Relaxed structures: SiC

One point defect at a time was put into SiC: C vacancy (site 1 of 2); F interstitial. The perfect cell has 32 atoms. Its lattice was held, and the atoms relaxed.

A neutral F interstitial in SiC (P63mc), 32-atom cell, relaxed in PBEsol (GPAW):
{"group": "P3m1", "cell": {"a": 6.17, "c": 10.1}, "sites": [["C", "1a", 0, 0, 0.2501], ["C", "1b", "1/3", "2/3", 0.7492], ["C", "1c", "2/3", "1/3", 0.0058], ["C", "1c", "2/3", "1/3", 0.5001], ["C", "3d", 0.1671, 0.3343, 0.001], ["C", "3d", 0.1719, 0.3438, 0.4942], ["C", "3d", 0.3446, 0.1723, 0.7565], ["C", "3d", 0.5005, 0.001, 0.2497], ["F", "1a", 0, 0, 0.6298], ["Si", "1a", 0, 0, 0.0625], ["Si", "1b", "1/3", "2/3", 0.5593], ["Si", "1c", "2/3", "1/3", 0.3137], ["Si", "1c", "2/3", "1/3", 0.8208], ["Si", "3d", 0.0001, 0.5001, 0.0636], ["Si", "3d", 0.1672, 0.3345, 0.8134], ["Si", "3d", 0.1678, 0.3355, 0.3109], ["Si", "3d", 0.3316, 0.1658, 0.5632]]}
